Relaxed structures: Sc8Ru6CoRh

A uniaxial stress strained Sc8Ru6CoRh along [010]. Positive strain is tensile. Indices refer to the conventional cell of the ordered crystal (Cmmm). On the tetragonal axes of the simpler crystal in which Rh and Co aren't told apart, [010] is of the type <001>. The atoms and the rest of the lattice relaxed, so that the only stress is the imposed one.

Sc8Ru6CoRh (Cmmm), +1.5% uniaxial strain along [010], relaxed in r2SCAN (VASP):
{"group": "Cmmm", "cell": {"a": 6.348, "b": 12.945, "c": 6.364}, "sites": [["Co", "2c", 0, 0.5, 0.5], ["Rh", "2a", 0, 0, 0], ["Ru", "2b", 0, 0.5, 0], ["Ru", "2d", 0, 0, 0.5], ["Ru", "4i", 0, 0.2497, 0], ["Ru", "4j", 0, 0.2504, 0.5], ["Sc", "16r", 0.2482, 0.3747, 0.2517]]}

Sc8Ru6CoRh (Cmmm), +1.5% uniaxial strain along [010], relaxed in PBEsol (VASP):
{"group": "Cmmm", "cell": {"a": 6.284, "b": 12.817, "c": 6.306}, "sites": [["Co", "2c", 0, 0.5, 0.5], ["Rh", "2a", 0, 0, 0], ["Ru", "2b", 0, 0.5, 0], ["Ru", "2d", 0, 0, 0.5], ["Ru", "4i", 0, 0.2497, 0], ["Ru", "4j", 0, 0.2498, 0.5], ["Sc", "16r", 0.2481, 0.3747, 0.2517]]}

Sc8Ru6CoRh (Cmmm), +3% uniaxial strain along [010], relaxed in r2SCAN (VASP):
{"group": "Cmmm", "cell": {"a": 6.327, "b": 13.136, "c": 6.338}, "sites": [["Co", "2c", 0, 0.5, 0.5], ["Rh", "2a", 0, 0, 0], ["Ru", "2b", 0, 0.5, 0], ["Ru", "2d", 0, 0, 0.5], ["Ru", "4i", 0, 0.2498, 0], ["Ru", "4j", 0, 0.2501, 0.5], ["Sc", "16r", 0.2483, 0.3748, 0.2517]]}

Sc8Ru6CoRh (Cmmm), +3% uniaxial strain along [010], relaxed in PBEsol (VASP):
{"group": "Cmmm", "cell": {"a": 6.262, "b": 13.007, "c": 6.279}, "sites": [["Co", "2c", 0, 0.5, 0.5], ["Rh", "2a", 0, 0, 0], ["Ru", "2b", 0, 0.5, 0], ["Ru", "2d", 0, 0, 0.5], ["Ru", "4i", 0, 0.2497, 0], ["Ru", "4j", 0, 0.2496, 0.5], ["Sc", "16r", 0.2481, 0.3749, 0.2517]]}

Sc8Ru6CoRh (Cmmm), +4.5% uniaxial strain along [010], relaxed in r2SCAN (VASP):
{"group": "Cmmm", "cell": {"a": 6.306, "b": 13.327, "c": 6.311}, "sites": [["Co", "2c", 0, 0.5, 0.5], ["Rh", "2a", 0, 0, 0], ["Ru", "2b", 0, 0.5, 0], ["Ru", "2d", 0, 0, 0.5], ["Ru", "4i", 0, 0.2499, 0], ["Ru", "4j", 0, 0.2499, 0.5], ["Sc", "16r", 0.2483, 0.375, 0.2517]]}

Sc8Ru6CoRh (Cmmm), +4.5% uniaxial strain along [010], relaxed in PBEsol (VASP):
{"group": "Cmmm", "cell": {"a": 6.24, "b": 13.196, "c": 6.25}, "sites": [["Co", "2c", 0, 0.5, 0.5], ["Rh", "2a", 0, 0, 0], ["Ru", "2b", 0, 0.5, 0], ["Ru", "2d", 0, 0, 0.5], ["Ru", "4i", 0, 0.2498, 0], ["Ru", "4j", 0, 0.2494, 0.5], ["Sc", "16r", 0.2482, 0.3751, 0.2517]]}

Sc8Ru6CoRh (Cmmm), +4.5% uniaxial strain along [010], other dimensions held, relaxed in r2SCAN (VASP):
{"group": "Cmmm", "cell": {"a": 6.37, "b": 13.327, "c": 6.391}, "sites": [["Co", "2c", 0, 0.5, 0.5], ["Rh", "2a", 0, 0, 0], ["Ru", "2b", 0, 0.5, 0], ["Ru", "2d", 0, 0, 0.5], ["Ru", "4i", 0, 0.2499, 0], ["Ru", "4j", 0, 0.2501, 0.5], ["Sc", "16r", 0.2485, 0.3748, 0.2516]]}

Sc8Ru6CoRh (Cmmm), +4.5% uniaxial strain along [010], other dimensions held, relaxed in PBEsol (VASP):
{"group": "Cmmm", "cell": {"a": 6.306, "b": 13.196, "c": 6.333}, "sites": [["Co", "2c", 0, 0.5, 0.5], ["Rh", "2a", 0, 0, 0], ["Ru", "2b", 0, 0.5, 0], ["Ru", "2d", 0, 0, 0.5], ["Ru", "4i", 0, 0.2499, 0], ["Ru", "4j", 0, 0.2495, 0.5], ["Sc", "16r", 0.2483, 0.3748, 0.2516]]}
